Computed properties of Ag6BSi2 (P-62m)

This crystal was built from Ni6BSi2 (P-62m) by replacing Ni by Ag.

Method
We optimised the atoms and lattice with plane-wave PBE in VASP, keeping the symmetry. For comparison we relaxed it with the machine-learned potential SevenNet-0.

Computing times, on virtual CPUs of a shared server
Method | k-points | One run
PBE (VASP) | 7×7×12 | 3.4 min on 1 CPU
SevenNet-0 | n/a | under 1 s on 1 CPU
One run is the wall time to compute the 9-atom cell from scratch, at fixed geometry with those k-points, plus any analysis of its bands, orbitals and charges, which differs between methods.

The cell's proportions changed by 22% as it relaxed. A machine-learned potential finds that this structure, once disturbed, distorts and gains at least 95 meV per atom. The density of states is a broadened average over interpolated bands, and can be 20% or more from the value at the Fermi level itself.

Properties
Property | Method and value
Formation energy (eV/atom) | PBE gives 0.390, SevenNet-0 gives 0.397
Volume per atom (Å³) | PBE gives 15.99, SevenNet-0 gives 16.66
Bulk modulus (GPa) | SevenNet-0 gives 68
Density of states at E_F (states/eV per atom) | PBE gives 0.31

It has no band gap in PBE.

Stability
At 0 K, SevenNet-0 finds it unstable, with imaginary vibration in a supercell of 36 atoms (down to 199i cm⁻¹). In PBE it is unstable against its elements.

Structure
Hexagonal, P-62m (No. 189), with a = 7.584 Å, c = 2.889 Å
B 1b (0, 0, 1/2)
Si 2c (1/3, 2/3, 0)
Ag 3f (0, 0.2429, 0), 3g (0, 0.5951, 1/2)